Relaxed structures: In2PSb

In In2PSb, every In atom was replaced by Al or Ga. Each began in the structure of In2PSb, and the atoms and the lattice relaxed within its symmetry.

Al2PSb (P3m1), relaxed in PBE (VASP):
{"group": "P3m1", "cell": {"a": 4.131, "c": 6.831}, "sites": [["Al", "1a", 0, 0, 0.4739], ["Al", "1c", "2/3", "1/3", 0.0233], ["P", "1a", 0, 0, 0.1233], ["Sb", "1c", "2/3", "1/3", 0.6296]]}

Ga2PSb (P3m1), relaxed in PBE (VASP):
{"group": "P3m1", "cell": {"a": 4.131, "c": 6.836}, "sites": [["Ga", "1a", 0, 0, 0.4757], ["Ga", "1c", "2/3", "1/3", 0.0211], ["P", "1a", 0, 0, 0.1256], ["Sb", "1c", "2/3", "1/3", 0.6276]]}

Ga2PSb (P3m1), held on the lattice of In2PSb, relaxed in PBE (VASP):
{"group": "P3m1", "cell": {"a": 4.438, "c": 7.337}, "sites": [["Ga", "1a", 0, 0, 0.4768], ["Ga", "1c", "2/3", "1/3", 0.0212], ["P", "1a", 0, 0, 0.1307], ["Sb", "1c", "2/3", "1/3", 0.6212]]}

Ga2PSb (P3m1), held on the lattice of In2PSb, relaxed in LDA (CP2K):
{"group": "P3m1", "cell": {"a": 4.335, "c": 7.164}, "sites": [["Ga", "1a", 0, 0, 0.478], ["Ga", "1c", "2/3", "1/3", 0.0202], ["P", "1a", 0, 0, 0.13], ["Sb", "1c", "2/3", "1/3", 0.6218]]}
